Relaxed structures: Li5Tl2

In Li5Tl2, one Tl atom in 8 was replaced by Ag, Cd or In. All runs used one cell of 28 atoms, in which the atoms and the lattice relaxed.

Li5Tl2 (R-3m), relaxed in r2SCAN (VASP):
{"group": "R-3m", "cell": {"a": 4.678, "c": 20.284}, "sites": [["Li", "3b", 0, 0, 0.5], ["Li", "6c", 0, 0, 0.213], ["Li", "6c", 0, 0, 0.3537], ["Tl", "6c", 0, 0, 0.0747]]}

Li5Tl2 (R-3m), relaxed in PBEsol (GPAW):
{"group": "R-3m", "cell": {"a": 4.67, "c": 20.194}, "sites": [["Li", "3b", 0, 0, 0.5], ["Li", "6c", 0, 0, 0.2129], ["Li", "6c", 0, 0, 0.3538], ["Tl", "6c", 0, 0, 0.0743]]}

Ag substituting for Tl in Li5Tl2 (R-3m), 1 in 8, relaxed in r2SCAN (VASP):
{"group": "R3m", "cell": {"a": 9.294, "c": 20.24}, "sites": [["Ag", "3a", 0, 0, 0.9295], ["Li", "3a", 0, 0, 0.2139], ["Li", "3a", 0, 0, 0.3546], ["Li", "3a", 0, 0, 0.5001], ["Li", "3a", 0, 0, 0.6461], ["Li", "3a", 0, 0, 0.7896], ["Li", "9b", 0.0001, 0.5001, 0.788], ["Li", "9b", 0.0044, 0.5022, 0.6452], ["Li", "9b", 0.0046, 0.5023, 0.3528], ["Li", "9b", 0.1705, 0.3409, 0.8324], ["Li", "9b", 0.1713, 0.3427, 0.5463], ["Tl", "3a", 0, 0, 0.0729], ["Tl", "9b", 0.0014, 0.5007, 0.0749], ["Tl", "9b", 0.1679, 0.3358, 0.2583]]}

Ag substituting for Tl in Li5Tl2 (R-3m), 1 in 8, relaxed in PBEsol (GPAW):
{"group": "R3m", "cell": {"a": 9.279, "c": 20.169}, "sites": [["Ag", "3a", 0, 0, 0.43], ["Li", "3a", 0, 0, 0.0009], ["Li", "3a", 0, 0, 0.1471], ["Li", "3a", 0, 0, 0.2903], ["Li", "3a", 0, 0, 0.7139], ["Li", "3a", 0, 0, 0.8552], ["Li", "9b", 0.0003, 0.5001, 0.2869], ["Li", "9b", 0.0029, 0.5015, 0.8532], ["Li", "9b", 0.0039, 0.5019, 0.1452], ["Li", "9b", 0.1694, 0.3388, 0.3325], ["Li", "9b", 0.1715, 0.3431, 0.0463], ["Tl", "3a", 0, 0, 0.5725], ["Tl", "9b", 0.0006, 0.5003, 0.5744], ["Tl", "9b", 0.168, 0.3361, 0.7583]]}

Cd substituting for Tl in Li5Tl2 (R-3m), 1 in 8, relaxed in r2SCAN (VASP):
{"group": "R3m", "cell": {"a": 9.341, "c": 20.302}, "sites": [["Cd", "3a", 0, 0, 0.4283], ["Li", "3a", 0, 0, 0.1459], ["Li", "3a", 0, 0, 0.2882], ["Li", "3a", 0, 0, 0.7136], ["Li", "3a", 0, 0, 0.8545], ["Li", "3a", 0, 0, 0.9995], ["Li", "9b", 0.0002, 0.5001, 0.7115], ["Li", "9b", 0.0008, 0.5004, 0.8542], ["Li", "9b", 0.0014, 0.5007, 0.2867], ["Li", "9b", 0.1672, 0.3344, 0.4796], ["Li", "9b", 0.1687, 0.3375, 0.3341], ["Tl", "3a", 0, 0, 0.5742], ["Tl", "9b", 0.0002, 0.5001, 0.5743], ["Tl", "9b", 0.1672, 0.3345, 0.7581]]}

Cd substituting for Tl in Li5Tl2 (R-3m), 1 in 8, relaxed in PBEsol (GPAW):
{"group": "R3m", "cell": {"a": 9.316, "c": 20.219}, "sites": [["Cd", "3a", 0, 0, 0.9282], ["Li", "3a", 0, 0, 0.2135], ["Li", "3a", 0, 0, 0.355], ["Li", "3a", 0, 0, 0.4993], ["Li", "3a", 0, 0, 0.6458], ["Li", "3a", 0, 0, 0.7875], ["Li", "9b", 0.0012, 0.5006, 0.7871], ["Li", "9b", 0.0024, 0.5012, 0.3538], ["Li", "9b", 0.1672, 0.3345, 0.5456], ["Li", "9b", 0.1677, 0.3354, 0.98], ["Li", "9b", 0.1679, 0.3358, 0.8332], ["Tl", "3a", 0, 0, 0.0733], ["Tl", "9b", 0.0006, 0.5003, 0.0742], ["Tl", "9b", 0.1673, 0.3346, 0.2586]]}

In substituting for Tl in Li5Tl2 (R-3m), 1 in 8, relaxed in r2SCAN (VASP):
{"group": "R3m", "cell": {"a": 9.358, "c": 20.246}, "sites": [["In", "3a", 0, 0, 0.4278], ["Li", "3a", 0, 0, 0.1461], ["Li", "3a", 0, 0, 0.2883], ["Li", "3a", 0, 0, 0.7115], ["Li", "3a", 0, 0, 0.8535], ["Li", "3a", 0, 0, 0.9999], ["Li", "9b", 0.0002, 0.5001, 0.288], ["Li", "9b", 0.0006, 0.5003, 0.0001], ["Li", "9b", 0.1667, 0.3334, 0.0452], ["Li", "9b", 0.1667, 0.3334, 0.1869], ["Li", "9b", 0.1669, 0.3338, 0.4796], ["Tl", "3a", 0, 0, 0.5739], ["Tl", "9b", 0, 0.5, 0.4254], ["Tl", "9b", 0.1667, 0.3333, 0.9078]]}

In substituting for Tl in Li5Tl2 (R-3m), 1 in 8, relaxed in PBEsol (GPAW):
{"group": "R3m", "cell": {"a": 9.338, "c": 20.168}, "sites": [["In", "3a", 0, 0, 0.4278], ["Li", "3a", 0, 0, 0.1464], ["Li", "3a", 0, 0, 0.2876], ["Li", "3a", 0, 0, 0.7121], ["Li", "3a", 0, 0, 0.8536], ["Li", "3a", 0, 0, 0.9999], ["Li", "9b", 0.0007, 0.5004, 0.2871], ["Li", "9b", 0.0016, 0.5008, 0.0004], ["Li", "9b", 0.1668, 0.3336, 0.0461], ["Li", "9b", 0.167, 0.3341, 0.1867], ["Li", "9b", 0.1673, 0.3346, 0.4795], ["Tl", "3a", 0, 0, 0.5736], ["Tl", "9b", 0.1667, 0.3334, 0.7589], ["Tl", "9b", 0.1668, 0.3335, 0.9076]]}
